Relaxed structures: Al4C2SSe

Shear strain was applied to Al4C2SSe between [100] and [001]. The strain is the decrease of the right angle between them, in hundredths of a radian. Only the atoms relaxed in the strained cells.

Al4C2SSe (I-4), relaxed in TM (VASP):
{"group": "I-4", "cell": {"a": 5.081, "c": 9.694}, "sites": [["Al", "8g", 0.1684, 0.2444, 0.8725], ["C", "2a", 0, 0, 0], ["C", "2d", 0, 0.5, 0.75], ["S", "2c", 0, 0.5, 0.25], ["Se", "2b", 0, 0, 0.5]]}

Al4C2SSe (I-4), +1.8% shear strain between [100] and [001], relaxed in r2SCAN (our DFT code):
8
Lattice="-2.5058 4.8472 -2.5495 2.5933 4.8931 2.5495 2.5058 -4.8472 -2.5495" pbc="T T T"
Se 2.544 0.023 -2.544
S 0.025 2.435 -2.547
C -2.5 4.847 -2.545
Al -1.246 6.099 -1.696
Al 0.849 -1.24 -1.252
Al 1.724 3.653 -1.304
Al 3.862 1.274 -0.865
C 2.566 2.458 0.004

Al4C2SSe (I-4), +1.8% shear strain between [100] and [001], relaxed in PBEsol (our DFT code):
8
Lattice="-2.5049 4.8371 -2.5487 2.5924 4.883 2.5487 2.5049 -4.8371 -2.5487" pbc="T T T"
Se 2.543 0.023 -2.542
S 0.026 2.43 -2.545
C -2.498 4.837 -2.544
Al -1.247 6.088 -1.696
Al 1.723 3.644 -1.306
Al 0.848 -1.239 -1.25
Al 3.862 1.273 -0.865
C 2.565 2.453 0.004

Al4C2SSe (I-4), +1.8% shear strain between [100] and [001], relaxed in TM (VASP):
8
Lattice="-2.4968 4.8239 -2.5404 2.5839 4.8697 2.5404 2.4968 -4.8239 -2.5404" pbc="T T T"
Se 2.535 0.023 -2.534
S 0.025 2.423 -2.537
C -2.49 4.824 -2.535
Al -1.244 6.072 -1.691
Al 1.718 3.633 -1.303
Al 0.845 -1.236 -1.246
Al 3.85 1.27 -0.862
C 2.556 2.446 0.005

Al4C2SSe (I-4), +3.6% shear strain between [100] and [001], relaxed in r2SCAN (our DFT code):
8
Lattice="-2.462 4.8242 -2.5495 2.637 4.9161 2.5495 2.462 -4.8242 -2.5495" pbc="T T T"
Se 2.539 0.046 -2.538
S 0.05 2.435 -2.544
C -2.45 4.824 -2.541
Al -1.191 6.088 -1.701
Al 0.838 -1.239 -1.255
Al 1.758 3.676 -1.307
Al 3.873 1.308 -0.871
C 2.583 2.481 0.008

Al4C2SSe (I-4), +3.6% shear strain between [100] and [001], relaxed in PBEsol (our DFT code):
8
Lattice="-2.4612 4.8141 -2.5487 2.6361 4.9059 2.5487 2.4612 -4.8141 -2.5487" pbc="T T T"
Se 2.537 0.046 -2.535
S 0.051 2.43 -2.541
C -2.448 4.814 -2.539
Al -1.192 6.077 -1.702
Al 0.837 -1.239 -1.253
Al 1.757 3.667 -1.309
Al 3.873 1.308 -0.872
C 2.581 2.476 0.009

Al4C2SSe (I-4), +3.6% shear strain between [100] and [001], relaxed in TM (VASP):
8
Lattice="-2.4532 4.8011 -2.5404 2.6275 4.8926 2.5404 2.4532 -4.8011 -2.5404" pbc="T T T"
Se 2.53 0.045 -2.527
S 0.05 2.424 -2.533
C -2.44 4.801 -2.53
Al -1.189 6.061 -1.697
Al 1.751 3.655 -1.306
Al 0.834 -1.235 -1.25
Al 3.861 1.304 -0.868
C 2.573 2.469 0.009

Al4C2SSe (I-4), +5.4% shear strain between [100] and [001], relaxed in r2SCAN (our DFT code):
8
Lattice="-2.4183 4.8012 -2.5495 2.6808 4.9391 2.5495 2.4183 -4.8012 -2.5495" pbc="T T T"
Se 2.534 0.068 -2.532
S 0.075 2.435 -2.541
C -2.4 4.801 -2.537
Al -1.137 6.077 -1.707
Al 0.826 -1.239 -1.258
Al 1.792 3.699 -1.31
Al 3.884 1.342 -0.876
C 2.6 2.504 0.012

Al4C2SSe (I-4), +5.4% shear strain between [100] and [001], relaxed in PBEsol (our DFT code):
8
Lattice="-2.4174 4.7912 -2.5487 2.6799 4.9288 2.5487 2.4174 -4.7912 -2.5487" pbc="T T T"
Se 2.531 0.068 -2.528
S 0.077 2.43 -2.537
C -2.398 4.791 -2.535
Al -1.137 6.065 -1.709
Al 0.825 -1.239 -1.257
Al 1.79 3.69 -1.312
Al 3.885 1.342 -0.878
C 2.598 2.499 0.013

Al4C2SSe (I-4), +5.4% shear strain between [100] and [001], relaxed in TM (VASP):
8
Lattice="-2.4096 4.7782 -2.5404 2.6711 4.9154 2.5404 2.4096 -4.7782 -2.5404" pbc="T T T"
Se 2.524 0.068 -2.52
S 0.075 2.424 -2.529
C -2.39 4.778 -2.525
Al -1.134 6.049 -1.703
Al 0.822 -1.234 -1.254
Al 1.785 3.678 -1.31
Al 3.873 1.339 -0.875
C 2.589 2.492 0.014
